Relaxed structures: BaPtGe

Films of BaPtGe with (001) faces were cut to different thicknesses. Each has the bulk's composition, and bare surfaces. The in-plane lattice was held at the bulk's, and all atoms relaxed.

The (001) surface of BaPtGe (P213), 6.7 Å film, relaxed in r2SCAN (VASP):
12
Lattice="6.7906 0 0 0 6.7906 0 0 0 18.5306" pbc="T T F"
Ba 5.648 5.771 6.599
Ge 4.612 2.615 6.899
Pt 3.25 0.669 7.095
Ge 2.074 5.677 8.18
Ba 0.936 2.435 8.323
Pt 3.851 4.085 8.641
Pt 0.456 6.101 9.89
Ba 4.331 0.961 10.208
Ge 5.469 4.509 10.351
Pt 6.645 2.726 11.436
Ge 1.217 0.78 11.632
Ba 2.253 4.415 11.932

The (001) surface of BaPtGe (P213), 6.7 Å film, relaxed in PBEsol (GPAW):
12
Lattice="6.746 0 0 0 6.746 0 0 0 18.5306" pbc="T T F"
Ba 5.632 5.721 6.659
Ge 4.615 2.554 6.915
Pt 3.185 0.659 7.057
Ge 2.076 5.627 8.197
Ba 0.912 2.421 8.354
Pt 3.818 4.012 8.652
Pt 0.445 6.107 9.879
Ba 4.285 0.952 10.176
Ge 5.449 4.492 10.333
Pt 6.558 2.714 11.473
Ge 1.242 0.819 11.615
Ba 2.259 4.398 11.872

The (001) surface of BaPtGe (P213), 10.1 Å film, relaxed in r2SCAN (VASP):
18
Lattice="6.7906 0 0 0 6.7906 0 0 0 21.8966" pbc="T T F"
Ba 5.815 5.761 6.589
Ge 4.73 2.567 6.856
Pt 3.358 0.62 7.004
Ge 2.235 5.648 8.185
Ba 1.075 2.432 8.268
Pt 4.044 4.057 8.616
Pt 0.581 6.115 9.881
Ba 4.372 0.926 10.125
Ge 5.687 4.425 10.364
Ge 1.104 1.03 11.533
Ba 2.418 4.321 11.771
Pt 6.21 2.719 12.015
Pt 2.747 0.662 13.281
Ba 5.716 5.827 13.629
Ge 4.556 2.253 13.712
Pt 3.433 4.015 14.893
Ge 2.06 5.962 15.041
Ba 0.975 2.366 15.308

The (001) surface of BaPtGe (P213), 10.1 Å film, relaxed in PBEsol (GPAW):
18
Lattice="6.746 0 0 0 6.746 0 0 0 21.8966" pbc="T T F"
Ba 5.802 5.724 6.656
Ge 4.716 2.529 6.89
Pt 3.307 0.613 6.995
Ge 2.211 5.605 8.199
Ba 1.048 2.421 8.318
Pt 4 4.019 8.634
Pt 0.564 6.097 9.882
Ba 4.321 0.92 10.123
Ge 5.644 4.408 10.363
Ge 1.102 1.035 11.534
Ba 2.425 4.293 11.773
Pt 6.182 2.724 12.014
Pt 2.746 0.646 13.263
Ba 5.698 5.794 13.579
Ge 4.535 2.232 13.698
Pt 3.439 3.986 14.902
Ge 2.03 5.902 15.007
Ba 0.944 2.351 15.241

The (001) surface of BaPtGe (P213), 13.5 Å film, relaxed in r2SCAN (VASP):
24
Lattice="6.7906 0 0 0 6.7906 0 0 0 25.2627" pbc="T T F"
Ba 5.749 5.785 6.602
Ge 4.645 2.584 6.852
Pt 3.278 0.636 6.996
Ba 0.998 2.445 8.249
Ge 2.166 5.66 8.178
Pt 3.973 4.076 8.616
Pt 0.513 6.163 9.862
Ba 4.282 0.961 10.131
Ge 5.644 4.453 10.32
Ge 1.02 1.069 11.533
Ba 2.373 4.321 11.719
Pt 6.103 2.76 12.009
Pt 2.708 0.636 13.254
Ba 5.769 5.865 13.543
Ge 4.415 2.327 13.73
Ge 2.249 5.733 14.943
Ba 0.886 2.434 15.132
Pt 3.908 4.023 15.401
Pt 0.577 6.11 16.646
Ba 4.393 0.95 17.013
Ge 5.562 4.526 17.084
Pt 6.674 2.759 18.267
Ge 1.249 0.812 18.411
Ba 2.353 4.401 18.661

The (001) surface of BaPtGe (P213), 13.5 Å film, relaxed in PBEsol (GPAW):
24
Lattice="6.746 0 0 0 6.746 0 0 0 25.2627" pbc="T T F"
Ba 5.738 5.744 6.675
Ge 4.638 2.548 6.888
Pt 3.234 0.63 6.994
Ge 2.151 5.614 8.198
Ba 0.976 2.433 8.307
Pt 3.934 4.029 8.645
Pt 0.498 6.133 9.866
Ba 4.238 0.945 10.135
Ge 5.603 4.423 10.336
Ge 1.024 1.066 11.535
Ba 2.367 4.286 11.736
Pt 6.075 2.746 12.02
Pt 2.702 0.627 13.243
Ba 5.74 5.833 13.526
Ge 4.397 2.307 13.728
Ge 2.23 5.696 14.926
Ba 0.865 2.428 15.128
Pt 3.871 3.986 15.397
Pt 0.561 6.089 16.618
Ba 4.349 0.94 16.956
Ge 5.524 4.505 17.065
Pt 6.607 2.743 18.268
Ge 1.265 0.825 18.375
Ba 2.365 4.375 18.588
